Relaxed structures: MoZn7

One point defect at a time was put into MoZn7: Mo vacancy; C interstitial. The perfect cell has 32 atoms. Its lattice was held, and the atoms relaxed.

MoZn7 (Fm-3m), relaxed in PBEsol (Quantum ESPRESSO):
{"group": "Fm-3m", "cell": {"a": 7.653}, "sites": [["Mo", "4a", 0, 0, 0], ["Zn", "4b", 0, 0, 0.5], ["Zn", "24d", 0, 0.25, 0.25]]}

A neutral Mo vacancy in MoZn7 (Fm-3m), 32-atom cell, relaxed in PBEsol (Quantum ESPRESSO):
{"group": "Pm-3m", "cell": {"a": 7.653}, "sites": [["Mo", "3c", 0, 0.5, 0.5], ["Zn", "1b", 0.5, 0.5, 0.5], ["Zn", "3d", 0, 0, 0.5], ["Zn", "12i", 0, 0.2489, 0.2489], ["Zn", "12j", 0.2479, 0.2479, 0.5]]}

A neutral C interstitial in MoZn7 (Fm-3m), 32-atom cell, relaxed in PBEsol (Quantum ESPRESSO):
{"group": "P4mm", "cell": {"a": 7.653, "c": 7.653}, "sites": [["C", "1b", 0.5, 0.5, 0.7382], ["Mo", "1a", 0, 0, 0.0018], ["Mo", "1b", 0.5, 0.5, 0.987], ["Mo", "2c", 0, 0.5, 0.494], ["Zn", "1a", 0, 0, 0.4975], ["Zn", "1b", 0.5, 0.5, 0.4782], ["Zn", "2c", 0, 0.5, 0.0142], ["Zn", "4d", 0.2477, 0.2477, 0.0072], ["Zn", "4d", 0.2481, 0.2481, 0.4979], ["Zn", "4e", 0, 0.2467, 0.7504], ["Zn", "4e", 0, 0.2481, 0.2505], ["Zn", "4f", 0.2249, 0.5, 0.751], ["Zn", "4f", 0.252, 0.5, 0.2507]]}
